Crystal record: LuSc3Mn4Si4 (Pm)

The starting structure is Materials Project mp-1222360.

VASP relaxed the atoms and the lattice in PBE, with PBE PAW potentials (Si, Sc_sv, Mn_pv, Lu_3), a 520 eV cutoff, Gaussian smearing of 0.1 eV and 4×7×4 k-points along the computed cell's own vectors. The spins are collinear and spin–orbit coupling is left out, so no moment has an orbital part. An atom's moment is the part within a sphere round it, so the atoms' moments needn't add up to the cell's. In a test, such moments on V to Ni lay typically 0.2 to 0.4 μB from measured ordered moments. In a test, a search of spin orders like the one below ended with antiparallel spins for three in four known antiferromagnets, and with parallel ones for seven in eight ferromagnets.

Computing times, on virtual CPUs of a shared Intel Xeon server
Method | k-points | Work | Runs | Total CPU time
PBE (VASP) | 4×7×4 | 1 cell of 12 atoms, relaxed | 12 | 6.6 h
A total includes any relaxation, mostly from another method's geometry, and further runs for band edges, spin states, other properties or references, whose cells and meshes can differ.

The PBE formation energy is against the pure elements, each relaxed by the same method, and has no fitted corrections. In a test on known compounds, such values lay typically 0.05 eV per atom from measured enthalpies, and over 0.18 in one case of ten. It doesn't show whether the crystal is stable against other compounds.

Net spin moment of the 12-atom cell: PBE gives 0.08 μB
Formation energy: PBE gives −0.589 eV/atom
Volume: PBE gives 16.27 Å³ per atom

In PBE the state given has antiparallel spins that cancel, and no gap or one of under 0.1 eV. Its spins started with sizes of 4 μB on Mn. The crystal was first relaxed from a start with parallel spins, and two other patterns of signs were then tried at that geometry. The lower lay 16 meV per atom of Mn below the first state, so it was relaxed in its turn and is the one given. The first had parallel spins, with a net moment of 7.86 μB for this cell. An order that wasn't tried may lie lower. The relaxation kept the symmetry of the atoms and their starting spins. Any distortions of under 0.02 Å were then averaged out.

The crystal is monoclinic (Pm). Its 12-atom cell in fractional coordinates:
a, b, c = 6.659, 3.86, 7.596 Å; α, β, γ = 90°, 90.36°, 90°
Si 0.7754 0 0.1289
Si 0.2754 0 0.3751
Si 0.219 0.5 0.8784
Si 0.7303 0.5 0.618
Sc 0.024 0 0.678
Sc 0.4771 0.5 0.1827
Sc 0.9803 0.5 0.3195
Mn 0.6405 0 0.4376
Mn 0.1366 0 0.0612
Mn 0.3596 0.5 0.5585
Mn 0.8594 0.5 0.9418
Lu 0.5226 0 0.8204

Spin moments in μB, in the same order of atoms:
PBE: −0.01 0.00 0.01 0.01 −0.10 0.08 0.08 −2.58 −2.60 2.63 2.64 −0.08